Relaxed structures: Ta2Nb2C3

The outermost plane of Ta on both faces of a (11-20) film of Ta2Nb2C3 was replaced by Ti, V or W. The film has 35 atoms in its cell. They relaxed, at the in-plane lattice that an earlier step gave it.

A (11-20) film of Ta2Nb2C3, about 8 Å thick (on the ordered crystal's own axes), relaxed in PBEsol:
35
Lattice="10.3082 0 0 -0.9404 5.3101 0 0 0 19.2271" pbc="T T F"
C 2.484 1.241 6.525
C -0.47 2.655 6.477
C 6.884 4.07 6.525
Nb 8.836 0.737 6.658
Ta 6.027 2.224 6.652
Ta 3.341 3.086 6.652
Nb 0.532 4.573 6.658
C 0 0 7.986
C 7.441 1.364 8.044
Nb 0.951 1.956 7.988
Nb 8.417 3.354 7.988
C 1.926 3.946 8.044
Ta 3.763 0.61 8.052
Ta 5.605 4.7 8.052
Nb 8.871 0.675 9.614
C 2.41 1.296 9.614
Ta 6.137 2.095 9.614
C -0.47 2.655 9.614
Ta 3.231 3.215 9.614
C 6.958 4.014 9.614
Nb 0.497 4.635 9.614
C 0 0 11.241
Ta 3.763 0.61 11.175
C 7.441 1.364 11.183
Nb 0.951 1.956 11.239
Nb 8.417 3.354 11.239
C 1.926 3.946 11.183
Ta 5.605 4.7 11.175
Nb 8.836 0.737 12.569
Ta 6.027 2.224 12.575
Ta 3.341 3.086 12.575
Nb 0.532 4.573 12.569
C 2.484 1.241 12.702
C 6.884 4.07 12.702
C -0.47 2.655 12.75

A (11-20) film of Ta2Nb2C3, about 8 Å thick (on the ordered crystal's own axes), relaxed in r2SCAN:
35
Lattice="10.3082 0 0 -0.9404 5.3101 0 0 0 19.2271" pbc="T T F"
C -0.47 2.655 6.445
C 2.49 1.224 6.488
C 6.878 4.086 6.488
Nb 8.82 0.748 6.627
Ta 6.041 2.248 6.606
Ta 3.326 3.062 6.606
Nb 0.548 4.562 6.627
C 0 0 7.951
Ta 3.772 0.613 8.034
C 7.438 1.363 8.033
Nb 0.95 1.949 7.963
Nb 8.418 3.361 7.963
C 1.93 3.947 8.033
Ta 5.596 4.697 8.034
Nb 8.867 0.68 9.614
C 2.416 1.291 9.614
Ta 6.139 2.103 9.614
C -0.47 2.655 9.614
Ta 3.228 3.207 9.614
C 6.952 4.019 9.614
Nb 0.501 4.63 9.614
Ta 3.772 0.613 11.193
C 7.438 1.363 11.194
C 1.93 3.947 11.194
Ta 5.596 4.697 11.193
C 0 0 11.276
Nb 0.95 1.949 11.265
Nb 8.418 3.361 11.265
Nb 8.82 0.748 12.6
Ta 6.041 2.248 12.621
Ta 3.326 3.062 12.621
Nb 0.548 4.562 12.6
C 2.49 1.224 12.739
C 6.878 4.086 12.739
C -0.47 2.655 12.782

A (11-20) film of Ta2Nb2C3, about 8 Å thick (on the ordered crystal's own axes), with Ti for the outermost Ta, relaxed in PBEsol:
35
Lattice="10.3082 0 0 -0.9404 5.3101 0 0 0 19.2758" pbc="T T F"
C -0.47 2.655 6.504
C 2.528 1.255 6.589
C 6.84 4.055 6.589
Nb 8.85 0.74 6.698
Ti 6.028 2.188 6.739
Ti 3.34 3.123 6.739
Nb 0.518 4.57 6.698
C 0 0 8.012
Nb 0.979 1.952 8.011
Nb 8.389 3.358 8.011
Ta 3.767 0.58 8.088
C 7.442 1.375 8.06
C 1.926 3.935 8.06
Ta 5.601 4.73 8.088
Nb 8.866 0.683 9.638
C 2.422 1.299 9.638
Ta 6.107 2.096 9.638
C -0.47 2.655 9.638
Ta 3.26 3.214 9.638
C 6.946 4.011 9.638
Nb 0.502 4.627 9.638
Ta 3.767 0.58 11.188
C 7.442 1.375 11.216
C 1.926 3.935 11.216
Ta 5.601 4.73 11.188
C 0 0 11.264
Nb 0.979 1.952 11.265
Nb 8.389 3.358 11.265
Ti 6.028 2.188 12.537
Ti 3.34 3.123 12.537
Nb 8.85 0.74 12.578
Nb 0.518 4.57 12.578
C 2.528 1.255 12.687
C 6.84 4.055 12.687
C -0.47 2.655 12.772

A (11-20) film of Ta2Nb2C3, about 8 Å thick (on the ordered crystal's own axes), with Ti for the outermost Ta, relaxed in r2SCAN:
35
Lattice="10.3082 0 0 -0.9404 5.3101 0 0 0 19.2758" pbc="T T F"
C -0.47 2.655 6.47
C 2.537 1.247 6.559
C 6.831 4.063 6.559
Nb 8.844 0.744 6.669
Ti 6.01 2.193 6.709
Ti 3.358 3.117 6.709
Nb 0.524 4.566 6.669
C 0 0 7.985
C 7.441 1.373 8.042
Nb 0.982 1.95 7.986
Nb 8.386 3.36 7.986
C 1.927 3.937 8.042
Ta 3.775 0.582 8.069
Ta 5.593 4.728 8.069
Nb 8.865 0.681 9.638
C 2.424 1.295 9.638
Ta 6.105 2.108 9.638
C -0.47 2.655 9.638
Ta 3.262 3.202 9.638
C 6.943 4.015 9.638
Nb 0.503 4.629 9.638
Ta 3.775 0.582 11.207
C 7.441 1.373 11.234
C 1.927 3.937 11.234
Ta 5.593 4.728 11.207
C 0 0 11.291
Nb 0.982 1.95 11.29
Nb 8.386 3.36 11.29
Nb 8.844 0.744 12.607
Ti 6.01 2.193 12.567
Ti 3.358 3.117 12.567
Nb 0.524 4.566 12.607
C 2.537 1.247 12.717
C 6.831 4.063 12.717
C -0.47 2.655 12.806

A (11-20) film of Ta2Nb2C3, about 8 Å thick (on the ordered crystal's own axes), with V for the outermost Ta, spin-polarized, relaxed in PBEsol:
35
Lattice="10.3082 0 0 -0.9404 5.3101 0 0 0 19.2758" pbc="T T F"
C -0.47 2.655 6.509
C 2.543 1.282 6.58
C 6.825 4.028 6.58
Nb 8.855 0.726 6.696
Nb 0.513 4.584 6.696
V 5.979 2.317 6.899
V 3.389 2.994 6.899
C 0 0 8.03
C 7.429 1.375 8.033
Nb 0.968 1.962 8.001
Nb 8.4 3.348 8.001
C 1.938 3.935 8.033
Ta 3.768 0.586 8.098
Ta 5.6 4.724 8.098
Nb 8.872 0.689 9.638
C 2.421 1.281 9.638
Ta 6.114 2.103 9.638
C -0.47 2.655 9.638
Ta 3.254 3.207 9.638
C 6.947 4.029 9.638
Nb 0.496 4.621 9.638
C 0 0 11.246
Ta 3.768 0.586 11.178
C 7.429 1.375 11.243
C 1.938 3.935 11.243
Ta 5.6 4.724 11.178
Nb 0.968 1.962 11.275
Nb 8.4 3.348 11.275
V 5.979 2.317 12.376
V 3.389 2.994 12.376
Nb 8.855 0.726 12.58
Nb 0.513 4.584 12.58
C 2.543 1.282 12.696
C 6.825 4.028 12.696
C -0.47 2.655 12.767

A (11-20) film of Ta2Nb2C3, about 8 Å thick (on the ordered crystal's own axes), with V for the outermost Ta, spin-polarized, relaxed in r2SCAN (doubtful):
35
Lattice="10.3082 0 0 -0.9404 5.3101 0 0 0 19.2758" pbc="T T F"
C -0.47 2.655 6.469
C 2.57 1.263 6.58
C 6.797 4.047 6.58
Nb 8.841 0.743 6.661
Nb 0.527 4.567 6.661
V 5.972 2.273 6.839
V 3.396 3.037 6.839
C 0 0 7.986
C 7.437 1.384 8.02
Nb 0.981 1.949 7.97
Nb 8.387 3.361 7.97
C 1.931 3.926 8.02
Ta 3.778 0.553 8.093
Ta 5.59 4.757 8.093
Nb 8.886 0.699 9.638
C 2.427 1.277 9.638
Ta 6.108 2.116 9.638
C -0.47 2.655 9.638
Ta 3.26 3.194 9.638
C 6.941 4.033 9.638
Nb 0.482 4.611 9.638
Ta 3.778 0.553 11.183
Ta 5.59 4.757 11.183
C 0 0 11.29
C 7.437 1.384 11.256
Nb 0.981 1.949 11.306
Nb 8.387 3.361 11.306
C 1.931 3.926 11.256
V 5.972 2.273 12.437
V 3.396 3.037 12.437
Nb 8.841 0.743 12.614
Nb 0.527 4.567 12.614
C 2.57 1.263 12.696
C 6.797 4.047 12.696
C -0.47 2.655 12.807

A (11-20) film of Ta2Nb2C3, about 8 Å thick (on the ordered crystal's own axes), with W for the outermost Ta, relaxed in PBEsol:
35
Lattice="10.3082 0 0 -0.9404 5.3101 0 0 0 19.2758" pbc="T T F"
C 2.515 1.266 6.534
C -0.47 2.655 6.494
C 6.853 4.044 6.534
Nb 8.843 0.725 6.676
Nb 0.525 4.585 6.676
W 5.979 2.3 6.809
W 3.389 3.01 6.809
C 0 0 8.016
Nb 0.943 1.963 7.997
Nb 8.425 3.347 7.997
Ta 3.772 0.615 8.092
C 7.448 1.356 8.053
C 1.92 3.954 8.053
Ta 5.596 4.696 8.092
Nb 8.887 0.677 9.638
C 2.397 1.284 9.638
Ta 6.145 2.101 9.638
C -0.47 2.655 9.638
Ta 3.223 3.209 9.638
C 6.971 4.026 9.638
Nb 0.481 4.633 9.638
Ta 3.772 0.615 11.184
C 7.448 1.356 11.223
C 1.92 3.954 11.223
Ta 5.596 4.696 11.184
C 0 0 11.26
Nb 0.943 1.963 11.279
Nb 8.425 3.347 11.279
W 5.979 2.3 12.467
W 3.389 3.01 12.467
Nb 8.843 0.725 12.6
Nb 0.525 4.585 12.6
C 2.515 1.266 12.742
C 6.853 4.044 12.742
C -0.47 2.655 12.782

A (11-20) film of Ta2Nb2C3, about 8 Å thick (on the ordered crystal's own axes), with W for the outermost Ta, relaxed in r2SCAN:
35
Lattice="10.3082 0 0 -0.9404 5.3101 0 0 0 19.2758" pbc="T T F"
C 2.528 1.256 6.498
C -0.47 2.655 6.461
C 6.84 4.054 6.498
Nb 8.832 0.731 6.646
Nb 0.536 4.579 6.646
W 5.981 2.311 6.774
W 3.387 2.999 6.774
C 0 0 7.987
C 7.449 1.352 8.039
Nb 0.943 1.959 7.972
Nb 8.425 3.351 7.972
C 1.919 3.958 8.039
Ta 3.779 0.621 8.077
Ta 5.588 4.689 8.077
Nb 8.889 0.676 9.638
C 2.401 1.284 9.638
Ta 6.15 2.101 9.638
C -0.47 2.655 9.638
Ta 3.217 3.209 9.638
C 6.967 4.027 9.638
Nb 0.479 4.634 9.638
Ta 3.779 0.621 11.199
C 7.449 1.352 11.237
C 1.919 3.958 11.237
Ta 5.588 4.689 11.199
C 0 0 11.289
Nb 0.943 1.959 11.304
Nb 8.425 3.351 11.304
W 5.981 2.311 12.502
W 3.387 2.999 12.502
Nb 8.832 0.731 12.63
Nb 0.536 4.579 12.63
C 2.528 1.256 12.778
C -0.47 2.655 12.815
C 6.84 4.054 12.778
